NbV3Rh4 (I4/mmm)

NbV3Rh4 was modelled from NbRh (P4/mmm) by replacing 75% of the Nb by V in an ordered pattern.

Method
The geometry is from r2SCAN (our DFT code, 500 eV cutoff) under symmetry constraints. Values from the hybrid HSE06 (our DFT code) and PBEsol (our DFT code) follow a separate relaxation.

Computing times, on virtual CPUs of a shared AMD EPYC server
Method | k-points | One run
r2SCAN (our DFT code) | 9×9×9 | 51 s on 1 CPU
PBEsol (our DFT code) | 9×9×9 | 35 s on 1 CPU
r2SCAN (our DFT code, second run) | 9×9×9 | 63 s on 1 CPU
HSE06 (our DFT code) | 7×7×7 | 45 s on 6 CPUs
RPA@r2SCAN (VASP) | n/a | not given
One run is the wall time to compute the 8-atom cell from scratch, at fixed geometry with those k-points, plus any analysis of its bands, orbitals and charges, which differs between methods. The RPA's time for a cell covers about twenty starts of its program, on the primitive cell and several k-meshes, which count as one run.

A machine-learned potential finds that this structure, once disturbed, distorts and gains at least 6 meV per atom. HSE06 tends to make a metal's bands too wide and its moments too large, so a GGA is often nearer to measurement. The density of states is a broadened average over interpolated bands, and can be 20% or more from the value at the Fermi level itself.

Structure
The crystal is tetragonal (I4/mmm). Its primitive cell in POSCAR format:
NbV3Rh4
1.0
2.7518 2.7518 3.6956
-2.7518 2.7518 -3.6956
-2.7518 2.7518 3.6956
V Nb Rh
3 1 4
Direct
0 0 0
0 0.5 0.5
0.5 0.5 0
0.5 0 0.5
0.5 0 0
0.5 0.5 0.5
0 0 0.5
0 0.5 0

Properties
Formation energy (eV/atom): r2SCAN gives −0.392, HSE06 gives −0.471, PBEsol gives −0.367
Volume per atom (Å³): r2SCAN gives 13.99, HSE06 gives 13.79, PBEsol gives 13.76
Bulk modulus (GPa): r2SCAN gives 247, HSE06 gives 258, PBEsol gives 253
Density of states within 0.4 eV of E_F (states/eV per atom): r2SCAN gives 1.01, HSE06 gives 0.78, PBEsol gives 1.04
Shear modulus (GPa): r2SCAN gives 95, HSE06 gives 93, PBEsol gives 104
Debye temperature from elasticity (K): r2SCAN gives 432, HSE06 gives 426, PBEsol gives 452

It has no band gap in r2SCAN, and the states at the Fermi level are mainly V d and Rh d. It has none in HSE06 either.

Stability
At 0 K, PBEsol finds no imaginary vibration at the zone centre, though the machine-learned potential PET-OMat-S finds it unstable, with imaginary vibration in a supercell of 64 atoms (down to 54i cm⁻¹). The RPA's numerical error is about 5 meV per atom in a crystal with a clear gap and 15 in one without, or at times three times that, so it doesn't resolve smaller differences. In RPA@r2SCAN (VASP), at the r2SCAN geometry, this crystal's formation energy from the elements is −0.408 eV/atom.